Orthorhombic Au4GeSiSb4 from first principles

This crystal was modelled from Au4PbSiSb4 (Amm2; itself made from Au2PbP2 by substitution) by replacing Pb by Ge.

We optimised the atoms and lattice with plane-wave PBEsol in GPAW, keeping the symmetry. For comparison we relaxed it with the machine-learned potential MACE-MPA-0.

Computing times, on virtual CPUs of a shared server
Method | k-points | One run
PBEsol (GPAW) | 2×11×11 | 8.6 min on 8 CPUs
MACE-MPA-0 | n/a | under 1 s on 1 CPU
One run is the wall time to compute the 10-atom cell from scratch, at fixed geometry with those k-points, plus any analysis of its bands, orbitals and charges, which differs between methods.

An atom moved by 1.4 Å as the cell relaxed, so its bonds may not be those that it was built with. A machine-learned potential finds that this structure, once disturbed, distorts and gains at least 51 meV per atom. The density of states is a broadened average over interpolated bands, and can be 20% or more from the value at the Fermi level itself. In a related crystal, the density of states at E_F still moved on a denser k-mesh.

{"space_group": "Amm2 (No. 38)", "abc_angstrom": [12.664, 3.119, 11.643], "angles": [90, 90, 90], "sites": [["Si", "2a", 0, 0, 0.5904], ["Sb", "4c", 0.2933, 0, 0.1852], ["Sb", "4c", 0.1398, 0, 0.9676], ["Au", "4c", 0.3545, 0, 0.9303], ["Au", "2b", 0.5, 0, 0.1155], ["Au", "2a", 0, 0, 0.7895], ["Ge", "2b", 0.5, 0, 0.3384]]}

Property | PBEsol | MACE-MPA-0
Formation energy (eV/atom) | 0.141 | 0.106
Volume per atom (Å³) | 22.99 | 24.31
Bulk modulus (GPa) | n/a | 49
Density of states at E_F (states/eV per atom) | 0.37 | n/a

It has no band gap in PBEsol.

At 0 K, MACE-MPA-0 finds it unstable, with imaginary vibration in a supercell of 40 atoms (down to 48i cm⁻¹). In PBEsol it is unstable against its elements.